Relaxed structures: Li2IrIn

In Li2IrIn, every Ir atom was replaced by Ru, Cd or Pt. Each began in the structure of Li2IrIn, and the atoms and the lattice relaxed within its symmetry.

Li2IrIn (F-43m), relaxed in r2SCAN (our DFT code):
{"group": "F-43m", "cell": {"a": 6.264}, "sites": [["In", "4d", 0.25, 0.25, 0.75], ["Ir", "4b", 0, 0, 0.5], ["Li", "4a", 0, 0, 0], ["Li", "4c", 0.25, 0.25, 0.25]]}

Li2IrIn (F-43m), relaxed in BEEF-vdW (VASP):
{"group": "F-43m", "cell": {"a": 6.34}, "sites": [["In", "4d", 0.25, 0.25, 0.75], ["Ir", "4b", 0, 0, 0.5], ["Li", "4a", 0, 0, 0], ["Li", "4c", 0.25, 0.25, 0.25]]}

Li2IrIn (F-43m), relaxed in AM05 (Quantum ESPRESSO):
{"group": "F-43m", "cell": {"a": 6.218}, "sites": [["In", "4d", 0.25, 0.25, 0.75], ["Ir", "4b", 0, 0, 0.5], ["Li", "4a", 0, 0, 0], ["Li", "4c", 0.25, 0.25, 0.25]]}

Li2IrIn (F-43m), relaxed in rSCAN (GPAW):
{"group": "F-43m", "cell": {"a": 6.27}, "sites": [["In", "4d", 0.25, 0.25, 0.75], ["Ir", "4b", 0, 0, 0.5], ["Li", "4a", 0, 0, 0], ["Li", "4c", 0.25, 0.25, 0.25]]}

Li2IrIn (F-43m), relaxed in HSE06 (our DFT code):
{"group": "F-43m", "cell": {"a": 6.256}, "sites": [["In", "4d", 0.25, 0.25, 0.75], ["Ir", "4b", 0, 0, 0.5], ["Li", "4a", 0, 0, 0], ["Li", "4c", 0.25, 0.25, 0.25]]}

Li2IrIn (F-43m), relaxed in HSE12 (our DFT code):
{"group": "F-43m", "cell": {"a": 6.249}, "sites": [["In", "4d", 0.25, 0.25, 0.75], ["Ir", "4b", 0, 0, 0.5], ["Li", "4a", 0, 0, 0], ["Li", "4c", 0.25, 0.25, 0.25]]}

Li2IrIn (F-43m), relaxed in LDA (SIESTA):
{"group": "F-43m", "cell": {"a": 6.183}, "sites": [["In", "4d", 0.25, 0.25, 0.75], ["Ir", "4b", 0, 0, 0.5], ["Li", "4a", 0, 0, 0], ["Li", "4c", 0.25, 0.25, 0.25]]}

Li2RuIn (F-43m), relaxed in PBEsol (our DFT code):
{"group": "F-43m", "cell": {"a": 6.229}, "sites": [["In", "4d", 0.25, 0.25, 0.75], ["Li", "4a", 0, 0, 0], ["Li", "4c", 0.25, 0.25, 0.25], ["Ru", "4b", 0, 0, 0.5]]}

Li2RuIn (F-43m), relaxed in BEEF-vdW (VASP):
{"group": "F-43m", "cell": {"a": 6.34}, "sites": [["In", "4d", 0.25, 0.25, 0.75], ["Li", "4a", 0, 0, 0], ["Li", "4c", 0.25, 0.25, 0.25], ["Ru", "4b", 0, 0, 0.5]]}

Li2RuIn (F-43m), relaxed in AM05 (Quantum ESPRESSO):
{"group": "F-43m", "cell": {"a": 6.219}, "sites": [["In", "4d", 0.25, 0.25, 0.75], ["Li", "4a", 0, 0, 0], ["Li", "4c", 0.25, 0.25, 0.25], ["Ru", "4b", 0, 0, 0.5]]}

Li2RuIn (F-43m), relaxed in rSCAN (GPAW):
{"group": "F-43m", "cell": {"a": 6.273}, "sites": [["In", "4d", 0.25, 0.25, 0.75], ["Li", "4a", 0, 0, 0], ["Li", "4c", 0.25, 0.25, 0.25], ["Ru", "4b", 0, 0, 0.5]]}

Li2RuIn (F-43m), relaxed in HSE06 (our DFT code):
{"group": "F-43m", "cell": {"a": 6.248}, "sites": [["In", "4d", 0.25, 0.25, 0.75], ["Li", "4a", 0, 0, 0], ["Li", "4c", 0.25, 0.25, 0.25], ["Ru", "4b", 0, 0, 0.5]]}

Li2RuIn (F-43m), relaxed in HSE12 (our DFT code):
{"group": "F-43m", "cell": {"a": 6.237}, "sites": [["In", "4d", 0.25, 0.25, 0.75], ["Li", "4a", 0, 0, 0], ["Li", "4c", 0.25, 0.25, 0.25], ["Ru", "4b", 0, 0, 0.5]]}

Li2RuIn (F-43m), relaxed in LDA (SIESTA):
{"group": "F-43m", "cell": {"a": 6.185}, "sites": [["In", "4d", 0.25, 0.25, 0.75], ["Li", "4a", 0, 0, 0], ["Li", "4c", 0.25, 0.25, 0.25], ["Ru", "4b", 0, 0, 0.5]]}

Li2CdIn (F-43m), relaxed in BEEF-vdW (VASP):
{"group": "F-43m", "cell": {"a": 6.835}, "sites": [["Cd", "4b", 0, 0, 0.5], ["In", "4d", 0.25, 0.25, 0.75], ["Li", "4a", 0, 0, 0], ["Li", "4c", 0.25, 0.25, 0.25]]}

Li2CdIn (F-43m), relaxed in AM05 (Quantum ESPRESSO):
{"group": "F-43m", "cell": {"a": 6.635}, "sites": [["Cd", "4b", 0, 0, 0.5], ["In", "4d", 0.25, 0.25, 0.75], ["Li", "4a", 0, 0, 0], ["Li", "4c", 0.25, 0.25, 0.25]]}

Li2CdIn (F-43m), relaxed in rSCAN (GPAW):
{"group": "F-43m", "cell": {"a": 6.728}, "sites": [["Cd", "4b", 0, 0, 0.5], ["In", "4d", 0.25, 0.25, 0.75], ["Li", "4a", 0, 0, 0], ["Li", "4c", 0.25, 0.25, 0.25]]}

Li2CdIn (F-43m), relaxed in HSE06 (our DFT code):
{"group": "F-43m", "cell": {"a": 6.746}, "sites": [["Cd", "4b", 0, 0, 0.5], ["In", "4d", 0.25, 0.25, 0.75], ["Li", "4a", 0, 0, 0], ["Li", "4c", 0.25, 0.25, 0.25]]}

Li2CdIn (F-43m), relaxed in HSE12 (our DFT code):
{"group": "F-43m", "cell": {"a": 6.741}, "sites": [["Cd", "4b", 0, 0, 0.5], ["In", "4d", 0.25, 0.25, 0.75], ["Li", "4a", 0, 0, 0], ["Li", "4c", 0.25, 0.25, 0.25]]}

Li2PtIn (F-43m), relaxed in r2SCAN (our DFT code):
{"group": "F-43m", "cell": {"a": 6.329}, "sites": [["In", "4d", 0.25, 0.25, 0.75], ["Li", "4a", 0, 0, 0], ["Li", "4c", 0.25, 0.25, 0.25], ["Pt", "4b", 0, 0, 0.5]]}

Li2PtIn (F-43m), relaxed in BEEF-vdW (VASP):
{"group": "F-43m", "cell": {"a": 6.416}, "sites": [["In", "4d", 0.25, 0.25, 0.75], ["Li", "4a", 0, 0, 0], ["Li", "4c", 0.25, 0.25, 0.25], ["Pt", "4b", 0, 0, 0.5]]}

Li2PtIn (F-43m), relaxed in AM05 (Quantum ESPRESSO):
{"group": "F-43m", "cell": {"a": 6.283}, "sites": [["In", "4d", 0.25, 0.25, 0.75], ["Li", "4a", 0, 0, 0], ["Li", "4c", 0.25, 0.25, 0.25], ["Pt", "4b", 0, 0, 0.5]]}

Li2PtIn (F-43m), relaxed in rSCAN (GPAW):
{"group": "F-43m", "cell": {"a": 6.34}, "sites": [["In", "4d", 0.25, 0.25, 0.75], ["Li", "4a", 0, 0, 0], ["Li", "4c", 0.25, 0.25, 0.25], ["Pt", "4b", 0, 0, 0.5]]}

Li2PtIn (F-43m), relaxed in HSE06 (our DFT code):
{"group": "F-43m", "cell": {"a": 6.329}, "sites": [["In", "4d", 0.25, 0.25, 0.75], ["Li", "4a", 0, 0, 0], ["Li", "4c", 0.25, 0.25, 0.25], ["Pt", "4b", 0, 0, 0.5]]}

Li2PtIn (F-43m), relaxed in HSE12 (our DFT code):
{"group": "F-43m", "cell": {"a": 6.325}, "sites": [["In", "4d", 0.25, 0.25, 0.75], ["Li", "4a", 0, 0, 0], ["Li", "4c", 0.25, 0.25, 0.25], ["Pt", "4b", 0, 0, 0.5]]}

Li2PtIn (F-43m), relaxed in LDA (SIESTA):
{"group": "F-43m", "cell": {"a": 6.24}, "sites": [["In", "4d", 0.25, 0.25, 0.75], ["Li", "4a", 0, 0, 0], ["Li", "4c", 0.25, 0.25, 0.25], ["Pt", "4b", 0, 0, 0.5]]}

Li2CdIn (F-43m), held on the lattice of Li2IrIn, relaxed in r2SCAN (our DFT code):
{"group": "F-43m", "cell": {"a": 6.264}, "sites": [["Cd", "4b", 0, 0, 0.5], ["In", "4d", 0.25, 0.25, 0.75], ["Li", "4a", 0, 0, 0], ["Li", "4c", 0.25, 0.25, 0.25]]}

Li2CdIn (F-43m), held on the lattice of Li2IrIn, relaxed in PBEsol (our DFT code):
{"group": "F-43m", "cell": {"a": 6.233}, "sites": [["Cd", "4b", 0, 0, 0.5], ["In", "4d", 0.25, 0.25, 0.75], ["Li", "4a", 0, 0, 0], ["Li", "4c", 0.25, 0.25, 0.25]]}

Li2CdIn (F-43m), held on the lattice of Li2IrIn, relaxed in BEEF-vdW (VASP):
{"group": "F-43m", "cell": {"a": 6.34}, "sites": [["Cd", "4b", 0, 0, 0.5], ["In", "4d", 0.25, 0.25, 0.75], ["Li", "4a", 0, 0, 0], ["Li", "4c", 0.25, 0.25, 0.25]]}

Li2CdIn (F-43m), held on the lattice of Li2IrIn, relaxed in AM05 (Quantum ESPRESSO):
{"group": "F-43m", "cell": {"a": 6.218}, "sites": [["Cd", "4b", 0, 0, 0.5], ["In", "4d", 0.25, 0.25, 0.75], ["Li", "4a", 0, 0, 0], ["Li", "4c", 0.25, 0.25, 0.25]]}

Li2CdIn (F-43m), held on the lattice of Li2IrIn, relaxed in rSCAN (GPAW):
{"group": "F-43m", "cell": {"a": 6.27}, "sites": [["Cd", "4b", 0, 0, 0.5], ["In", "4d", 0.25, 0.25, 0.75], ["Li", "4a", 0, 0, 0], ["Li", "4c", 0.25, 0.25, 0.25]]}

Li2CdIn (F-43m), held on the lattice of Li2IrIn, relaxed in HSE06 (our DFT code):
{"group": "F-43m", "cell": {"a": 6.256}, "sites": [["Cd", "4b", 0, 0, 0.5], ["In", "4d", 0.25, 0.25, 0.75], ["Li", "4a", 0, 0, 0], ["Li", "4c", 0.25, 0.25, 0.25]]}

Li2CdIn (F-43m), held on the lattice of Li2IrIn, relaxed in HSE12 (our DFT code):
{"group": "F-43m", "cell": {"a": 6.249}, "sites": [["Cd", "4b", 0, 0, 0.5], ["In", "4d", 0.25, 0.25, 0.75], ["Li", "4a", 0, 0, 0], ["Li", "4c", 0.25, 0.25, 0.25]]}

Li2CdIn (F-43m), held on the lattice of Li2IrIn, relaxed in LDA (SIESTA):
{"group": "F-43m", "cell": {"a": 6.183}, "sites": [["Cd", "4b", 0, 0, 0.5], ["In", "4d", 0.25, 0.25, 0.75], ["Li", "4a", 0, 0, 0], ["Li", "4c", 0.25, 0.25, 0.25]]}
